Cubic La3Ag3Bi4 from first principles

La3Ag3Bi4 was modelled from La3Cu3Bi4 (I-43d) by replacing Cu by Ag.

How was it computed?
We optimised the atoms and lattice with plane-wave PBEsol in VASP, keeping the symmetry. We then ran G0W0@r2SCAN (VASP) and the hybrid PBEsol0 (VASP) on the result. For comparison we relaxed it with the machine-learned potential MACE-MPA-0.

Computing times, on virtual CPUs of a shared Intel Xeon server
Method | k-points | One run
PBEsol (VASP) | 3×3×3 | 6.2 min on 6 CPUs
PBEsol0 (VASP) | 2×2×2 | 21 min on 16 CPUs
HSE06 (VASP) | 2×2×2 | 20 min on 16 CPUs
G0W0@r2SCAN (VASP) | 2×2×2 | 45 min on 16 CPUs
MACE-MPA-0 | n/a | under 1 s on 1 CPU
One run is the wall time to compute the 20-atom cell from scratch, at fixed geometry with those k-points, plus any analysis of its bands, orbitals and charges, which differs between methods. Semilocal runs correct the energies, forces and stresses of HSE06 (VASP) for a coarse k-mesh, and a single run's time leaves them out.

The G0W0@r2SCAN k-mesh misses a band edge, which was reached by a step of 0.09 eV along the PBEsol bands. The PBEsol0 k-mesh misses a band edge, which was reached by a step of 0.19 eV along the PBEsol bands. Spin-orbit coupling is left out of the properties listed below, though the crystal holds Bi. PBEsol0 is a global hybrid on PBEsol.

What does the calculation predict?
Property | Method and value
Band gap (eV) | PBEsol gives 0.47, G0W0@r2SCAN gives 0.84, PBEsol0 gives 1.37
Formation energy (eV/atom) | PBEsol gives −0.682, MACE-MPA-0 gives −0.660
Volume per atom (Å³) | PBEsol gives 27.02, MACE-MPA-0 gives 28.33
Bulk modulus (GPa) | MACE-MPA-0 gives 54
Harmonic-mean electron mass (m_e) | PBEsol gives 0.291
Harmonic-mean hole mass (m_e) | PBEsol gives 0.43

In PBEsol the gap is indirect. r2SCAN in the program GPAW has no result, as it didn't converge within the allowed steps.

What is known of its stability?
At 0 K, MACE-MPA-0 finds no imaginary vibration at the zone centre.

Where are the atoms?
{"space_group": "I-43d (No. 220)", "abc_angstrom": [10.262, 10.262, 10.262], "angles": [90, 90, 90], "sites": [["Ag", "12a", 0, 0.25, 0.375], ["La", "12b", 0, 0.25, 0.875], ["Bi", "16c", 0.1636, 0.1636, 0.1636]]}